Crystal record: Sc2In2GaN5 (C2/m)

This crystal was modelled from Sc2In2AlN5 (C2/m; itself made from ScN by substitution) by replacing Al by Ga.

We optimised the atoms and lattice with plane-wave r2SCAN, keeping the symmetry. We then ran the hybrid HSE06 on the result. For comparison we relaxed it with PBEsol.

Computing times, on virtual CPUs of a shared AMD EPYC server
Method | k-points | One run
r2SCAN | 8×8×8 | 89 s on 1 CPU
PBEsol | 8×8×8 | 55 s on 1 CPU
r2SCAN+D3(BJ) | 8×8×8 | 48 s on 1 CPU
HSE06 | 5×5×5 | 41 s on 2 CPUs
One run is the wall time to compute the 10-atom cell from scratch, at fixed geometry with those k-points, plus any analysis of its bands, orbitals and charges, which differs between methods.

The crystal is monoclinic (C2/m). Its primitive cell in JSON:
{"lattice_angstrom": [[0.0, -3.1998, 0.0], [-5.3144, 1.5999, -0.0079], [-1.4594, 1.5999, -6.7772]], "species": ["N", "N", "N", "N", "N", "Ga", "Sc", "Sc", "In", "In"], "fractional": [[0.5933, 0.7781, 0.4086], [0.4067, 0.2219, 0.5914], [0.1934, 0.5858, 0.8011], [0.0, 0.0, 0.0], [0.8066, 0.4142, 0.1989], [0.0, 0.5, 0.5], [0.4023, 0.6979, 0.1067], [0.5977, 0.3021, 0.8933], [0.2032, 0.1075, 0.2988], [0.7968, 0.8925, 0.7012]]}

Sc has 6 N at 2.20 to 2.32 Å; In has 6 N at 2.24 to 2.37 Å; Ga has 6 N at 2.18 to 2.23 Å.

Property | Method and value
Band gap (eV) | r2SCAN gives 1.88, HSE06 gives 2.52, PBEsol gives 1.44
Formation energy (eV/atom) | r2SCAN gives −0.831, PBEsol gives −0.737
Volume per atom (Å³) | r2SCAN gives 11.52, PBEsol gives 11.41
Mean static permittivity | PBEsol gives 60.7
Bulk modulus (GPa) | PBEsol gives 197
Long-wavelength refractive index | PBEsol gives 3.10

In r2SCAN the gap is indirect; the valence edge is mainly N p.

At 0 K, r2SCAN finds no imaginary vibration at the zone centre.